YRh2AlGe (P4/nmm)

YRh2AlGe was built from YRh2GaSi (P4/nmm) by replacing Si by Ge, then replacing Ga by Al.

Method
Structure relaxed by r2SCAN in our DFT code. Also run on that structure: the hybrid HSE06 (our DFT code). Relaxed separately: the machine-learned potential SevenNet-0.

Computing times, on virtual CPUs of a shared AMD EPYC server
Method | k-points | One run
r2SCAN (our DFT code) | 8×8×3 | 54 s on 1 CPU
r2SCAN (VASP) | 8×8×3 | not given
M11-L (VASP) | 8×8×3 | not given
HSE06 (our DFT code) | 8×8×3 | 2.4 min on 6 CPUs
SevenNet-0 | n/a | under 1 s on 1 CPU
PBEsol+DMFT (w2dynamics) | 8×8×4 | not given
One run is the wall time to compute the 10-atom cell from scratch, at fixed geometry with those k-points, plus any analysis of its bands, orbitals and charges, which differs between methods. DMFT's k-points and times are for primitive cells, which can have fewer atoms, and one run covers its bands and all the iterations of its loop.

HSE06 tends to make a metal's bands too wide and its moments too large, so a GGA is often nearer to measurement. The density of states is a broadened average over interpolated bands, and can be 20% or more from the value at the Fermi level itself.

Structure
The crystal is tetragonal (P4/nmm). Its primitive cell in JSON:
{"lattice_angstrom": [[4.0836, 0.0, 0.0], [0.0, 4.0836, 0.0], [0.0, 0.0, 10.4997]], "species": ["Ge", "Ge", "Al", "Al", "Y", "Y", "Rh", "Rh", "Rh", "Rh"], "fractional": [[0.5, 0.0, 0.8708], [0.0, 0.5, 0.1292], [0.0, 0.0, 0.5], [0.5, 0.5, 0.5], [0.5, 0.0, 0.245], [0.0, 0.5, 0.755], [0.0, 0.0, 0.0], [0.5, 0.5, 0.0], [0.5, 0.0, 0.6371], [0.0, 0.5, 0.3629]]}

Stability
At 0 K, SevenNet-0 finds no imaginary vibration in a supercell of 40 atoms.

Properties
Method | Formation energy (eV/atom) | Volume per atom (Å³) | Bulk modulus (GPa) | Density of states at E_F (states/eV per atom)
r2SCAN | −0.999 | 17.51 | n/a | 0.53
HSE06 | n/a | n/a | n/a | 0.43
SevenNet-0 | −0.972 | 17.87 | 131 | n/a

It has no band gap in r2SCAN. It has none in HSE06 either. Dynamical mean-field theory (PBEsol+DMFT in w2dynamics; U = 4.5 eV and J = 0.67 eV on Rh d) describes the paramagnet at 600 K. Such results depend on U and J. The paramagnet is a Fermi liquid. It has a mass enhancement of 1.0 and no large unscreened d moment.